Orthorhombic Mn2ZrWO8 from first principles

The starting structure is that of CrVO4 (Cmcm), with Cr replaced by Mn and V replaced by equal parts of Zr and W in one ordered arrangement.

We optimised the atoms and lattice with plane-wave PBE, keeping the symmetry. We then ran r2SCAN on the result. For comparison we relaxed it with the machine-learned potential PET-OMat-S.

Computing times, on virtual CPUs of a shared Intel Xeon (Granite Rapids) server
Method | k-points | One run
PBE | 5×7×7 | 3.4 min on 2 CPUs
r2SCAN | 5×7×7 | 3.3 min on 2 CPUs
HSE06 | 3×4×4 | 2.1 min on 8 CPUs
PET-OMat-S | n/a | under 1 s on 1 CPU
One run is the wall time to compute the 12-atom cell from scratch, at fixed geometry with those k-points, plus any analysis of its bands, orbitals and charges, which differs between methods.

A machine-learned potential finds that this structure, once disturbed, distorts and gains at least 24 meV per atom. Spin-orbit coupling is left out of the properties listed below, though the crystal holds W. The formation energy's elemental references include antiferromagnetic fcc Mn. Bulk Mn2ZrWO8 was computed with parallel spins. At its relaxed geometry under PBE, the lower of two antiparallel starts ends within 15 meV per magnetic atom, so the true order is left open.

Property | Method and value
Band gap (eV) | PBE gives 0.09, r2SCAN gives 0.52
Formation energy (eV/atom) | PBE gives −2.075
Spin moment per atom (μB) | PBE gives 0.67, r2SCAN gives 0.67
Volume per atom (Å³) | PBE gives 13.86, PET-OMat-S gives 13.93

The PBE gap is so narrow that the bands may be crossed or inverted.

At 0 K, PET-OMat-S finds it unstable, with imaginary vibration at the zone centre (down to 168i cm⁻¹).

Orthorhombic, Amm2 (No. 38), with a = 6.543 Å, b = 5.912 Å, c = 8.600 Å
O 4e (1/2, 0.274, 0.484), 4d (0, 0.252, 0.026), 4c (0.263, 0, 0.211), 4c (0.217, 0, 0.776)
Mn 4c (0.265, 0, 0.004)
Zr 2b (1/2, 0, 0.347)
W 2a (0, 0, 0.651)